Tetragonal Pd2PtSn from first principles

Pd2PtSn was derived from Pt3Sn (Pm-3m) by replacing 66.7% of the Pt by Pd in an ordered pattern.

How was it computed?
Structure relaxed by r2SCAN in our DFT code. Relaxed separately: the hybrid HSE06 (our DFT code), PBEsol (VASP) and the machine-learned potential MACE-MPA-0.

Computing times, on virtual CPUs of a shared AMD EPYC server
Method | k-points | One run
r2SCAN (our DFT code) | 10×10×10 | 37 s on 1 CPU
r2SCAN (VASP) | 10×10×10 | not given
PBEsol (VASP) | 10×10×10 | not given
MS-B86bl (VASP) | 10×10×10 | not given
LAK (VASP) | 10×10×10 | not given
HSE06 (our DFT code) | 8×8×8 | 45 s on 4 CPUs
HISS (our DFT code) | 8×8×8 | 44 s on 4 CPUs
MACE-MPA-0 | n/a | under 1 s on 1 CPU
PBEsol+DMFT (w2dynamics) | 14×14×14 | not given
One run is the wall time to compute the 4-atom cell from scratch, at fixed geometry with those k-points, plus any analysis of its bands, orbitals and charges, which differs between methods. DMFT's k-points and times are for primitive cells, which can have fewer atoms, and one run covers its bands and all the iterations of its loop.

HSE06 tends to make a metal's bands too wide and its moments too large, so a GGA is often nearer to measurement. The density of states is a broadened average over interpolated bands, and can be 20% or more from the value at the Fermi level itself.

Where are the atoms?
data_Pd2PtSn
_symmetry_space_group_name_H-M 'P4/mmm'
_symmetry_Int_Tables_number 123
_cell_length_a 3.991
_cell_length_b 3.991
_cell_length_c 4.043
_cell_angle_alpha 90
_cell_angle_beta 90
_cell_angle_gamma 90
loop_
_atom_site_label
_atom_site_fract_x
_atom_site_fract_y
_atom_site_fract_z
Sn1 0 0 0
Pd1 0 0.5 0.5
Pt1 0.5 0.5 0

What is known of its stability?
At 0 K, r2SCAN finds no imaginary vibration at the zone centre.

What does the calculation predict?
Formation energy (eV/atom): r2SCAN gives −0.486, HSE06 gives −0.646, PBEsol gives −0.511, MACE-MPA-0 gives −0.478
Volume per atom (Å³): r2SCAN gives 16.10, HSE06 gives 16.01, PBEsol gives 15.80, MACE-MPA-0 gives 16.69
Bulk modulus (GPa): HSE06 gives 183, PBEsol gives 196, MACE-MPA-0 gives 164
Density of states at E_F (states/eV per atom): r2SCAN gives 0.22, HSE06 gives 0.17, PBEsol gives 0.26
Shear modulus (GPa): HSE06 gives 69, PBEsol gives 71, MACE-MPA-0 gives 56
Debye temperature from elasticity (K): HSE06 gives 297, PBEsol gives 303, MACE-MPA-0 gives 270

It has no band gap in r2SCAN, and the states at the Fermi level are mainly Pd d and Pt d. It has none in HSE06 or HISS either. Local-orbital vdW-DF2 in the program SIESTA disagrees on the volume per atom, giving 18.76 Å³. Dynamical mean-field theory (PBEsol+DMFT in w2dynamics; U = 5.1 eV and J = 0.7 eV on Pd d) describes the paramagnet at 600 K. Such results depend on U and J. The paramagnet is a Fermi liquid. It has a mass enhancement of 1.0 and no large unscreened d moment.